Relaxed structures: Al2BP3

One point defect at a time was put into Al2BP3: B vacancy; P interstitial. The perfect cell has 30 atoms. Its lattice was held, and the atoms relaxed.

A neutral B vacancy in Al2BP3 (I-4m2), 30-atom cell, spin-polarized, relaxed in PBEsol (ABINIT):
{"group": "I-4", "cell": {"a": 8.046, "c": 16.05}, "sites": [["Al", "4f", 0, 0.5, 0.0886], ["Al", "8g", 0.0962, 0.2002, 0.594], ["Al", "8g", 0.1077, 0.2019, 0.9076], ["B", "8g", 0.0844, 0.2034, 0.2502], ["P", "2b", 0, 0, 0.5], ["P", "4e", 0, 0, 0.1833], ["P", "8g", 0.0978, 0.6986, 0.9963], ["P", "8g", 0.1066, 0.6932, 0.3163], ["P", "8g", 0.111, 0.7225, 0.6886]]}

A neutral P interstitial in Al2BP3 (I-4m2), 30-atom cell, spin-polarized, relaxed in PBEsol (ABINIT):
31
Lattice="3.5985 7.197 0 7.197 -3.5985 0 -1.7992 5.3977 -8.025" pbc="T T T"
B 3.651 3.847 -7.983
B -0.031 6.999 -8.008
B 3.351 7.279 -7.98
B 3.898 10.701 -7.971
P 0.049 5.249 -6.973
P 3.571 5.568 -6.95
P 3.498 2.196 -6.851
P 7.295 5.096 -6.942
P 3.637 8.986 -6.888
Al 5.41 1.694 -5.563
Al 5.428 5.525 -5.553
Al 1.797 5.407 -5.439
Al 1.837 8.946 -5.403
Al 5.346 9.001 -5.303
P 5.351 3.61 -4.255
P 5.365 -0.014 -3.995
P 1.767 3.665 -3.917
P 1.802 7.156 -3.946
P 5.293 7.164 -3.899
Al 7.07 3.705 -2.683
Al 3.68 3.521 -2.621
Al 3.561 -0.015 -2.544
Al 7.166 0.011 -2.478
Al 3.441 7.067 -2.322
P 6.666 1.936 -1.201
P 3.47 1.778 -1.062
P 7.354 5.4 -1.051
P 7.195 -1.799 -0.996
P 4.078 5.186 -1.04
P 8.66 2.583 -0.52
B 2.486 4.691 -0.075
